Relaxed structures: Ti4AuC2Sb

One point defect at a time was put into Ti4AuC2Sb: Au-on-Sb antisite; Au vacancy. The perfect cell has 32 atoms. Its lattice was held, and the atoms relaxed.

Ti4AuC2Sb (P-6m2), relaxed in r2SCAN+SOC:
{"group": "P-6m2", "cell": {"a": 3.147, "c": 13.371}, "sites": [["Au", "1a", 0, 0, 0], ["C", "2i", "2/3", "1/3", 0.2481], ["Sb", "1d", "1/3", "2/3", 0.5], ["Ti", "2g", 0, 0, 0.3325], ["Ti", "2h", "1/3", "2/3", 0.1633]]}

A neutral Au-on-Sb antisite in Ti4AuC2Sb (P-6m2), 32-atom cell, relaxed in r2SCAN:
{"group": "P-6m2", "cell": {"a": 6.294, "c": 13.401}, "sites": [["Au", "1a", 0, 0, 0], ["Au", "1f", "2/3", "1/3", 0.5], ["Au", "3j", 0.0011, 0.5006, 0], ["C", "2h", "1/3", "2/3", 0.25], ["C", "6n", 0.3326, 0.1663, 0.2476], ["Sb", "3k", 0.168, 0.336, 0.5], ["Ti", "2g", 0, 0, 0.3317], ["Ti", "2i", "2/3", "1/3", 0.1625], ["Ti", "6n", 0.1665, 0.3331, 0.1633], ["Ti", "6n", 0.5029, 0.0057, 0.3312]]}

A neutral Au-on-Sb antisite in Ti4AuC2Sb (P-6m2), 32-atom cell, relaxed in PBEsol:
{"group": "P-6m2", "cell": {"a": 6.231, "c": 13.336}, "sites": [["Au", "1a", 0, 0, 0], ["Au", "1f", "2/3", "1/3", 0.5], ["Au", "3j", 0.0008, 0.5004, 0], ["C", "2h", "1/3", "2/3", 0.2498], ["C", "6n", 0.3328, 0.1664, 0.2475], ["Sb", "3k", 0.1678, 0.3356, 0.5], ["Ti", "2g", 0, 0, 0.3317], ["Ti", "2i", "2/3", "1/3", 0.1628], ["Ti", "6n", 0.1666, 0.3332, 0.1634], ["Ti", "6n", 0.5025, 0.0049, 0.3313]]}

A neutral Au-on-Sb antisite in Ti4AuC2Sb (P-6m2), 32-atom cell, relaxed in r2SCAN+SOC:
{"group": "P-6m2", "cell": {"a": 6.293, "c": 13.371}, "sites": [["Au", "1b", 0, 0, 0.5], ["Au", "1c", "1/3", "2/3", 0], ["Au", "3j", 0.3346, 0.1673, 0], ["C", "2i", "2/3", "1/3", 0.2497], ["C", "6n", 0.167, 0.334, 0.2472], ["Sb", "3k", 0.5013, 0.0026, 0.5], ["Ti", "2g", 0, 0, 0.1616], ["Ti", "2h", "1/3", "2/3", 0.3313], ["Ti", "6n", 0.0001, 0.5001, 0.1624], ["Ti", "6n", 0.3273, 0.1637, 0.331]]}

A neutral Au vacancy in Ti4AuC2Sb (P-6m2), 32-atom cell, relaxed in r2SCAN:
{"group": "P-6m2", "cell": {"a": 6.294, "c": 13.401}, "sites": [["Au", "3j", 0.1681, 0.3361, 0], ["C", "2g", 0, 0, 0.2471], ["C", "6n", 0.5005, 0.0011, 0.2455], ["Sb", "1d", "1/3", "2/3", 0.5], ["Sb", "3k", 0.3344, 0.1672, 0.5], ["Ti", "2h", "1/3", "2/3", 0.1619], ["Ti", "2i", "2/3", "1/3", 0.3293], ["Ti", "6n", 0.1676, 0.3351, 0.331], ["Ti", "6n", 0.3259, 0.1629, 0.1624]]}

A neutral Au vacancy in Ti4AuC2Sb (P-6m2), 32-atom cell, relaxed in PBEsol:
{"group": "P-6m2", "cell": {"a": 6.231, "c": 13.336}, "sites": [["Au", "3j", 0.5018, 0.0037, 0], ["C", "2h", "1/3", "2/3", 0.2466], ["C", "6n", 0.3323, 0.1661, 0.2453], ["Sb", "1f", "2/3", "1/3", 0.5], ["Sb", "3k", 0.1663, 0.3326, 0.5], ["Ti", "2g", 0, 0, 0.3297], ["Ti", "2i", "2/3", "1/3", 0.162], ["Ti", "6n", 0.1696, 0.3392, 0.1619], ["Ti", "6n", 0.5006, 0.0011, 0.3309]]}

A neutral Au vacancy in Ti4AuC2Sb (P-6m2), 32-atom cell, relaxed in r2SCAN+SOC:
{"group": "P-6m2", "cell": {"a": 6.293, "c": 13.371}, "sites": [["Au", "3j", 0.5015, 0.003, 0], ["C", "2h", "1/3", "2/3", 0.2465], ["C", "6n", 0.3323, 0.1661, 0.2451], ["Sb", "1f", "2/3", "1/3", 0.5], ["Sb", "3k", 0.1662, 0.3323, 0.5], ["Ti", "2g", 0, 0, 0.3289], ["Ti", "2i", "2/3", "1/3", 0.161], ["Ti", "6n", 0.1704, 0.3408, 0.1615], ["Ti", "6n", 0.5009, 0.0018, 0.3307]]}
